Computed properties of HgCdSeTe (Amm2)

This crystal was built from HgZnSeTe (Amm2; itself made from HgTe by substitution) by replacing Zn by Cd.

Method
The geometry is from PBEsol (VASP, 450 eV cutoff) under symmetry constraints. Values from the machine-learned potential PET-OMat-S follow a separate relaxation.

Computing times, on virtual CPUs of a shared server
Method | k-points | One run
PBEsol (VASP) | 8×9×9 | 1.7 min on 1 CPU
PET-OMat-S | n/a | under 1 s on 1 CPU
One run is the wall time to compute the 4-atom cell from scratch, at fixed geometry with those k-points, plus any analysis of its bands, orbitals and charges, which differs between methods.

A machine-learned potential finds that this structure, once disturbed, distorts and gains at least 88 meV per atom. The density of states is a broadened average over interpolated bands, and can be 20% or more from the value at the Fermi level itself. The Fermi velocity is from interpolated bands, which at times puts it 10 to 20% too low.

Structure
The crystal is orthorhombic (Amm2). Its primitive cell in POSCAR format:
HgCdSeTe
1.0
5.5836 0 0
0 2.8435 3.3355
0 -2.8435 3.3355
Cd Se Te Hg
1 1 1 1
Direct
0 0.3231 0.3231
0 0.721 0.721
0.5 0.1967 0.1967
0.5 0.7591 0.7591

Stability
At 0 K, PET-OMat-S finds it unstable, with imaginary vibration in a supercell of 32 atoms (down to 114i cm⁻¹).

Properties
Property | PBEsol | PET-OMat-S
Formation energy (eV/atom) | −0.199 | −0.204
Volume per atom (Å³) | 26.48 | 28.92
Bulk modulus (GPa) | n/a | 40
Density of states at E_F (states/eV per atom) | 0.24 | n/a
Mean Fermi velocity (10⁵ m/s) | 7.1 | n/a

It has no band gap in PBEsol, and the states at the Fermi level are mainly Se p and Te p.